Crystal record: CaLaIrNi (Amm2)

The starting structure is a calculated one from the Alexandria database (agm005207398).

How was it computed?
Structure relaxed by r2SCAN in our DFT code. Relaxed separately: PBEsol (VASP), the machine-learned potential PET-OMat-S and LDA (our DFT code).

Computing times, on virtual CPUs of a shared Intel Xeon server
Method | k-points | One run
r2SCAN (our DFT code) | 10×11×11 | 2.1 min on 2 CPUs
r2SCAN (VASP) | 10×11×11 | not given
PBEsol (VASP) | 10×11×11 | not given
LDA (our DFT code) | 10×11×11 | 67 s on 1 CPU
r2SCAN+rVV10 (our DFT code) | 10×11×11 | 4 min on 2 CPUs
HISS (our DFT code) | 6×6×6 | 2 min on 2 CPUs
HSE06 (our DFT code) | 10×10×10 | 1.8 min on 8 CPUs
PET-OMat-S | n/a | under 1 s on 1 CPU
PBEsol+DMFT (w2dynamics) | 8×10×10 | not given
One run is the wall time to compute the 4-atom cell from scratch, at fixed geometry with those k-points, plus any analysis of its bands, orbitals and charges, which differs between methods. DMFT's k-points and times are for primitive cells, which can have fewer atoms, and one run covers its bands and all the iterations of its loop.

The properties listed below are for a state with no moment on Ni.

What does the calculation predict?
Property | r2SCAN | PBEsol | PET-OMat-S | LDA
Formation energy (eV/atom) | −0.430 | −0.374 | −0.414 | −0.395
Volume per atom (Å³) | 23.02 | 22.07 | 23.23 | 21.20
Bulk modulus (GPa) | n/a | n/a | 53 | n/a

It has no band gap in r2SCAN. It has none in HSE06 either. Dynamical mean-field theory (PBEsol+DMFT in w2dynamics; U = 8.5 eV and J = 0.93 eV on Ni d; no 4f states) describes the paramagnet at 600 K. Such results depend on U and J. The paramagnet is a Fermi liquid. It has a mass enhancement of 1.2 and no large unscreened d moment.

What is known of its stability?
At 0 K, PET-OMat-S finds no imaginary vibration in a supercell of 64 atoms.

Where are the atoms?
The crystal is orthorhombic (Amm2). Its primitive cell in JSON:
{"lattice_angstrom": [[4.1409, 0.0, 0.0], [0.0, 2.0833, 5.3376], [0.0, -2.0833, 5.3376]], "species": ["Ca", "Ni", "La", "Ir"], "fractional": [[0.0, 0.0003, 0.0003], [0.5, 0.4162, 0.4162], [0.5, 0.7153, 0.7153], [0.0, 0.2974, 0.2974]]}